Tetragonal YbScBi4O8I2 from first principles

YbScBi4O8I2 was modelled from YbBi2O4I (P4/mmm) by replacing 50% of the Yb by Sc in an ordered pattern.

The geometry is from r2SCAN (VASP, 520 eV cutoff) under symmetry constraints. Single-point runs followed with the hybrid HSE06 (VASP).

Computing times, on virtual CPUs of a shared Intel Xeon server
Method | k-points | One run
r2SCAN (VASP) | 6×6×6 | 3.4 min on 8 CPUs
TM (VASP) | 6×6×6 | 26 min on 8 CPUs
HSE06 (VASP) | 6×6×6 | 82 min on 16 CPUs
One run is the wall time to compute the 16-atom cell from scratch, at fixed geometry with those k-points, plus any analysis of its bands, orbitals and charges, which differs between methods. HSE06 (VASP) takes its exact exchange from every second k-point along each axis.

The formation energy's elemental references include the I2 molecule. r2SCAN: The 4f electrons are frozen in the core as in Yb2+, so there are no 4f levels or moments. HSE06: The 4f electrons are frozen in the core as in Yb2+, so there are no 4f levels or moments. r2SCAN (VASP): With the Yb_2 pseudopotential, volumes can be far from those in all-electron runs with the same functional: YbO's is 5% smaller and YbF2's over 10% smaller, while YbS's is 4% larger. HSE06 tends to make a metal's bands too wide and its moments too large, so a GGA is often nearer to measurement. The density of states is a broadened average over interpolated bands, and can be 20% or more from the value at the Fermi level itself.

Formation energy (eV/atom): r2SCAN gives −1.930
Volume per atom (Å³): r2SCAN gives 18.19
Density of states within 0.4 eV of E_F (states/eV per atom): r2SCAN gives 0.33, HSE06 gives 0.27

It has no band gap in r2SCAN, and the states at the Fermi level are mainly O p and I p. It has none in HSE06 either.

At 0 K, the machine-learned potential MACE-MPA-0 finds it unstable, with imaginary vibration in a supercell of 64 atoms (down to 25i cm⁻¹). Its r2SCAN energy of mixing from YbBi2O4I and ScBi2O4I in the P4/mmm structure is −11 meV/atom.

The crystal is tetragonal (I4/mmm). Its primitive cell in POSCAR format:
YbScBi4O8I2
1.0
-3.8628 3.8628 0
-3.8628 -3.8628 0
3.8628 0 9.7503
O I Sc Yb Bi
8 2 1 1 4
Direct
0.31 0.8246 0.1346
0.8246 0.31 0.1346
0.69 0.1754 0.8654
0.1754 0.69 0.8654
0.8246 0.8246 0.1346
0.31 0.31 0.1346
0.1754 0.1754 0.8654
0.69 0.69 0.8654
0.2545 0.2545 0.5091
0.7455 0.7455 0.4909
0 0 0
0.5 0.5 0
0.1215 0.6215 0.243
0.6215 0.1215 0.243
0.3785 0.8785 0.757
0.8785 0.3785 0.757